Tetragonal CeYNi2Bi2 from first principles

This crystal was derived from LaNiBi (F-43m) by replacing 50% of the La by Ce in an ordered pattern, then replacing La by Y.

The geometry is from PBEsol (VASP, 500 eV cutoff) under symmetry constraints. Single-point runs followed with r2SCAN (VASP) and v2-sregTM (VASP). Values from the machine-learned potential PET-OMat-S follow a separate relaxation.

Computing times, on virtual CPUs of a shared Intel Xeon server
Method | k-points | One run
PBEsol (VASP) | 8×8×5 | 2.7 min on 8 CPUs
r2SCAN (VASP) | 8×8×5 | 6.5 min on 6 CPUs
v2-sregTM (VASP) | 8×8×5 | 18 min on 6 CPUs
PET-OMat-S | n/a | under 1 s on 1 CPU
One run is the wall time to compute the 6-atom cell from scratch, at fixed geometry with those k-points, plus any analysis of its bands, orbitals and charges, which differs between methods.

PBEsol: Without U the 4f levels lie too near the Fermi level. v2-sregTM is a simplified and regularised form of Tao and Mo's meta-GGA. The density of states is a broadened average over interpolated bands, and can be 20% or more from the value at the Fermi level itself. The spins were started parallel, and another order may lie lower.

data_CeYNi2Bi2
_symmetry_space_group_name_H-M 'P-4m2'
_symmetry_Int_Tables_number 115
_cell_length_a 4.561
_cell_length_b 4.561
_cell_length_c 6.447
_cell_angle_alpha 90
_cell_angle_beta 90
_cell_angle_gamma 90
loop_
_atom_site_label
_atom_site_fract_x
_atom_site_fract_y
_atom_site_fract_z
Ni1 0.5 0 0.245
Ce1 0 0 0
Y1 0.5 0.5 0.5
Bi1 0 0 0.5
Bi2 0.5 0.5 0

At 0 K, PET-OMat-S finds no imaginary vibration in a supercell of 48 atoms.

Property | Method and value
Formation energy (eV/atom) | PBEsol gives −0.648, PET-OMat-S gives −0.628
Spin moment per atom (μB) | PBEsol gives 0.14, r2SCAN gives 0.16, v2-sregTM gives 0.15
Volume per atom (Å³) | PBEsol gives 22.35, PET-OMat-S gives 23.41
Bulk modulus (GPa) | PET-OMat-S gives 77
Density of states at E_F (states/eV per atom) | PBEsol gives 1.31, r2SCAN gives 0.34, v2-sregTM gives 0.50

It has no band gap in PBEsol, and the states at the Fermi level are mainly Ce f. In GPAW, PBEsol gives a density of states at E_F of 1.73 states/eV per atom.